Tetragonal CuIn2SbS2 from first principles

The starting structure is that of CuIn2AsSe2 (I-4m2), with Se replaced by S and As replaced by Sb.

Structure relaxed by PBEsol in the program GPAW. Also run on that structure: the hybrid PBE0 (VASP). Relaxed separately: the machine-learned potential PET-MAD-S 1.6 and PBE (VASP).

Computing times, on virtual CPUs of a shared server
Method | k-points | One run
PBEsol (GPAW) | 6×6×6 | 6.3 min on 2 CPUs
PBE (VASP) | 6×6×6 | not given
LAK (VASP) | 6×6×6 | not given
PBE0 (VASP) | 3×3×3 | not given
PET-MAD-S 1.6 | n/a | under 1 s on 1 CPU
One run is the wall time to compute the 6-atom cell from scratch, at fixed geometry with those k-points, plus any analysis of its bands, orbitals and charges, which differs between methods.

The formation energy's elemental references include the S8 molecule.

The crystal is tetragonal (I-4m2). Its primitive cell in extended XYZ format, in Å:
6
Lattice="0 -4.209 0 -4.209 0 0 2.1045 -2.1045 -8.4188" pbc="T T T"
S -2.104 -4.209 -7.39
S -2.104 -4.209 -1.029
Cu 0 0 0
In -2.104 -2.104 -2.452
In 0 -4.209 -5.966
Sb 0 -2.104 -4.209

In has 2 S at 2.54 and 2 Sb at 2.74 Å; Cu has 4 S at 2.34 Å.

Band gap (eV): PBEsol gives 0.00, PBE0 gives 1.02, PBE gives 0.00
Formation energy (eV/atom): PBEsol gives −0.280, PET-MAD-S 1.6 gives −0.425, PBE gives −0.269
Volume per atom (Å³): PBEsol gives 24.86, PET-MAD-S 1.6 gives 25.32, PBE gives 26.30
Bulk modulus (GPa): PET-MAD-S 1.6 gives 57
Shear modulus (GPa): PET-MAD-S 1.6 gives 21
Debye temperature from elasticity (K): PET-MAD-S 1.6 gives 226

It has no band gap in PBEsol.

At 0 K, PBEsol finds no imaginary vibration at the zone centre, though local-orbital PBE+D3(BJ) in the program CP2K finds it unstable, with imaginary vibration at the zone centre (down to 40i cm⁻¹).